Ag2CdVF8 (I-4)

The starting structure is that of Li2CaHfF8 (I-4), with Hf replaced by V, Li replaced by Ag, and Ca replaced by Cd.

Method
VASP relaxed the atoms and the lattice in PBE+U, with PBE PAW potentials (F, V_pv, Ag, Cd), a 520 eV cutoff, Gaussian smearing of 0.05 eV, U = 3.25 eV on V d and 6×6×6 k-points along the computed cell's own vectors. r2SCAN was run once at that geometry, with no U, from the same starting spins. The spins are collinear and spin–orbit coupling is left out, so no moment has an orbital part. An atom's moment is the part within a sphere round it, so the atoms' moments needn't add up to the cell's. In a test, such moments on V to Ni lay typically 0.2 to 0.4 μB from measured ordered moments. In a test, a search of spin orders like the one below ended with antiparallel spins for three in four known antiferromagnets, and with parallel ones for seven in eight ferromagnets.

Computing times, on virtual CPUs of a shared server
Method | k-points | Work | Runs | Total CPU time
PBE+U (VASP) | 6×6×6 | 1 cell of 12 atoms, relaxed | 7 | 5.2 h
r2SCAN (VASP) | 6×6×6 | 1 cell of 12 atoms, fixed geometry | 1 | 88 min
A total includes any relaxation, mostly from another method's geometry, and further runs for band edges, spin states, other properties or references, whose cells and meshes can differ.

A machine-learned potential finds that the relaxed structure, once disturbed, distorts and gains about 15 meV per atom or more. The PBE+U formation energy is against the pure elements, each relaxed by the same method but with no U on V. It includes the fitted corrections of Wang et al. (2021) that the Materials Project uses: −0.462 eV for each F and −1.700 eV for each V. In a test on known compounds, such values lay typically 0.05 eV per atom from measured enthalpies, and over 0.18 in one case of ten. It doesn't show whether the crystal is stable against other compounds.

Structure
The crystal is tetragonal (I-4). Its 12-atom cell in POSCAR format:
Ag2CdVF8
1.0
-2.8335 2.8335 5.1815
2.8335 -2.8335 5.1815
2.8335 2.8335 -5.1815
F V Ag Cd
8 1 2 1
Direct
0.4004 0.4471 0.4839
0.2631 0.7391 0.8263
0.5529 0.0369 0.9533
0.0835 0.5996 0.0467
0.9631 0.9165 0.5161
0.2609 0.0872 0.524
0.9128 0.4368 0.1737
0.5632 0.7369 0.476
0.25 0.75 0.5
0.75 0.25 0.5
0 0 0
0.5 0.5 0

Spin moments in μB, in the same order of atoms:
PBE+U: −0.01 −0.02 −0.01 −0.01 −0.01 −0.02 −0.02 −0.02 1.09 −0.02 −0.02 0.00
r2SCAN: 0.00 −0.02 0.00 0.00 0.00 −0.02 −0.02 −0.02 1.08 −0.02 −0.03 0.00

Results
Property | Method and value
Net spin moment of the 12-atom cell | PBE+U gives 1.00 μB, r2SCAN gives 1.00 μB
Formation energy | PBE+U gives −2.209 eV/atom
Volume | PBE+U gives 13.87 Å³ per atom

In PBE+U the state given has parallel spins, and a gap at the computed k-points. Its spins started with sizes of 3 μB on V. The crystal was first relaxed from a start with parallel spins, and two other patterns of signs were then tried at that geometry. The first state is the one given. The nearest other had antiparallel spins that cancel, and lay within 1 meV per atom of V of it, above or below. So small a difference leaves the true order open. The relaxation kept the symmetry of the atoms and their starting spins. Any distortions of under 0.02 Å were then averaged out.